Relaxed structures: RbK2LaI6

One point defect at a time was put into RbK2LaI6: K vacancy (site 1 of 2); K vacancy (site 2 of 2); I vacancy (site 2 of 2). The perfect cell has 30 atoms. Its lattice was held, and the atoms relaxed.

A neutral K vacancy (site 1 of 2) in RbK2LaI6 (R3), 30-atom cell, spin-polarized, relaxed in r2SCAN:
29
Lattice="-8.7919 0 0 -4.396 -7.6141 0 0 0 23.113" pbc="T T T"
I -3.353 -4.894 1.751
I -6.958 -2.263 1.751
I -2.877 -0.457 1.751
K -8.792 -5.076 2.995
La -4.396 -2.538 3.686
I -6.076 -4.66 5.345
I -1.719 -2.932 5.345
I -5.393 -0.022 5.345
K 0 0 6.404
Rb -8.792 -5.076 7.886
I -3.411 -5.319 9.087
I -7.297 -2.001 9.087
I -2.48 -0.294 9.087
K -4.396 -2.538 11.001
La 0 0 11.09
I -5.623 -5.282 12.846
I -1.406 -2.228 12.846
I -6.159 -0.103 12.846
K -8.792 -5.076 14.282
I -7.166 -6.956 16.879
I -11.233 -5.544 16.879
I -7.977 -2.728 16.879
Rb -4.396 -2.538 17.87
La -8.792 -5.076 18.875
I -9.944 -7.56 20.503
I -6.065 -4.832 20.503
I -10.367 -2.837 20.503
K -4.396 -2.538 22.497
Rb 0 0 22.477

A neutral K vacancy (site 1 of 2) in RbK2LaI6 (R3), 30-atom cell, spin-polarized, relaxed in PBEsol:
29
Lattice="-8.7124 0 0 -4.3562 -7.5451 0 0 0 22.5918" pbc="T T T"
I -3.361 -4.859 1.768
I -6.884 -2.205 1.768
I -2.824 -0.481 1.768
K -8.712 -5.03 2.934
La -4.356 -2.515 3.669
I -6.067 -4.582 5.286
I -1.711 -2.963 5.286
I -5.291 0 5.286
K 0 0 6.155
Rb -8.712 -5.03 7.841
I -3.449 -5.26 8.808
I -7.187 -1.928 8.808
I -2.433 -0.357 8.808
K -4.356 -2.515 10.75
La 0 0 10.792
I -5.563 -5.253 12.538
I -1.382 -2.191 12.538
I -6.124 -0.101 12.538
K -8.712 -5.03 13.924
I -7.106 -6.877 16.485
I -11.115 -5.498 16.485
I -7.916 -2.716 16.485
Rb -4.356 -2.515 17.426
La -8.712 -5.03 18.452
I -9.847 -7.504 20.032
I -6.003 -4.776 20.032
I -10.288 -2.811 20.032
K -4.356 -2.515 22.014
Rb 0 0 21.956

A neutral K vacancy (site 2 of 2) in RbK2LaI6 (R3), 30-atom cell, spin-polarized, relaxed in r2SCAN:
29
Lattice="-8.7919 0 0 -4.396 -7.6141 0 0 0 23.113" pbc="T T T"
Rb 0 0 0.11
I -3.006 -4.591 1.485
I -6.869 -2.715 1.485
I -3.313 -0.308 1.485
K -8.792 -5.076 3.139
La -4.396 -2.538 3.521
I -5.92 -4.694 5.263
I -1.767 -2.78 5.263
I -5.501 -0.14 5.263
Rb -8.792 -5.076 7.624
I -6.913 -7.607 9.416
I -11.923 -5.438 9.416
I -7.54 -2.183 9.416
K -4.396 -2.538 10.86
La 0 0 11.332
I -5.518 -5.163 13.066
I -1.562 -2.197 13.066
I -6.108 -0.254 13.066
K -8.792 -5.076 14.413
Rb -4.396 -2.538 15.455
I -7.501 -7.203 17.032
I -11.279 -5.13 17.032
I -7.595 -2.895 17.032
K 0 0 18.546
La -8.792 -5.076 19.039
I -10.386 -7.244 20.746
I -6.117 -5.373 20.746
I -9.872 -2.611 20.746
K -4.396 -2.538 21.982

A neutral K vacancy (site 2 of 2) in RbK2LaI6 (R3), 30-atom cell, spin-polarized, relaxed in PBEsol:
29
Lattice="-8.7124 0 0 -4.3562 -7.5451 0 0 0 22.5918" pbc="T T T"
Rb 0 0 0.229
I -2.926 -4.484 1.327
I -6.776 -2.769 1.327
I -3.366 -0.292 1.327
K -8.712 -5.03 3.005
La -4.356 -2.515 3.344
I -5.973 -4.494 5.134
I -1.834 -2.926 5.134
I -5.262 -0.125 5.134
Rb -8.712 -5.03 7.533
I -3.137 -5.391 9.21
I -7.456 -2.133 9.21
I -2.475 -0.022 9.21
K -4.356 -2.515 10.624
La 0 0 11.101
I -5.44 -5.115 12.817
I -1.562 -2.154 12.817
I -6.066 -0.276 12.817
K -8.712 -5.03 14.07
Rb -4.356 -2.515 15.149
I -7.456 -7.129 16.674
I -11.158 -5.069 16.674
I -7.523 -2.893 16.674
K 0 0 18.119
La -8.712 -5.03 18.662
I -10.348 -7.125 20.338
I -6.08 -5.399 20.338
I -9.709 -2.566 20.338
K -4.356 -2.515 21.331

A neutral I vacancy (site 2 of 2) in RbK2LaI6 (R3), 30-atom cell, spin-polarized, relaxed in r2SCAN:
29
Lattice="-8.7919 0 0 -4.396 -7.6141 0 0 0 23.113" pbc="T T T"
Rb -13.157 -7.588 -0.002
I -3.13 -0.305 1.704
I -3.153 -4.678 1.805
I -6.859 -2.47 1.769
K -8.75 -5.016 3.266
La -4.348 -2.427 3.759
I -1.66 -2.773 5.445
I -9.731 -7.592 5.532
I -5.995 -4.487 5.562
K -4.346 -7.463 6.515
Rb -8.625 -4.622 8.228
I -2.454 -0.153 9.071
I -11.944 -5.553 9.235
K -4.553 -2.553 10.51
La -0.082 -0.099 11.224
I -5.727 -5.125 12.739
I -1.63 -2.473 12.707
I -6.128 -0.354 12.853
K -8.857 -5.189 14.376
Rb -4.417 -2.638 15.233
I -7.551 -7.309 17.004
I -11.315 -5.156 17.022
I -7.6 -2.966 16.963
K -8.806 -0.072 18.517
La -8.793 -5.125 18.991
I -10.331 -7.335 20.71
I -6.093 -5.333 20.691
I -9.902 -2.688 20.744
K -4.378 -2.562 22.224

A neutral I vacancy (site 2 of 2) in RbK2LaI6 (R3), 30-atom cell, spin-polarized, relaxed in PBEsol:
29
Lattice="-8.7124 0 0 -4.3562 -7.5451 0 0 0 22.5918" pbc="T T T"
Rb -13.014 -7.515 0.042
I -3.087 -0.306 1.706
I -3.125 -4.63 1.832
I -6.758 -2.449 1.762
K -8.649 -4.957 3.254
La -4.295 -2.388 3.745
I -1.652 -2.773 5.417
I -9.598 -7.507 5.497
I -5.959 -4.354 5.569
K -4.302 -7.37 6.297
Rb -8.558 -4.526 8.192
I -2.414 -0.101 8.828
I -11.837 -5.548 9.028
K -4.534 -2.505 10.074
La -0.14 -0.055 11.006
I -5.766 -5.001 12.31
I -1.643 -2.512 12.284
I -6.105 -0.414 12.505
K -8.819 -5.176 14.013
Rb -4.374 -2.644 14.848
I -7.539 -2.982 16.528
I -7.498 -7.257 16.588
I -11.201 -5.111 16.632
K -8.718 -0.101 18.063
La -8.696 -5.096 18.569
I -10.242 -7.276 20.245
I -6.011 -5.32 20.214
I -9.753 -2.672 20.298
K -4.308 -2.547 21.731
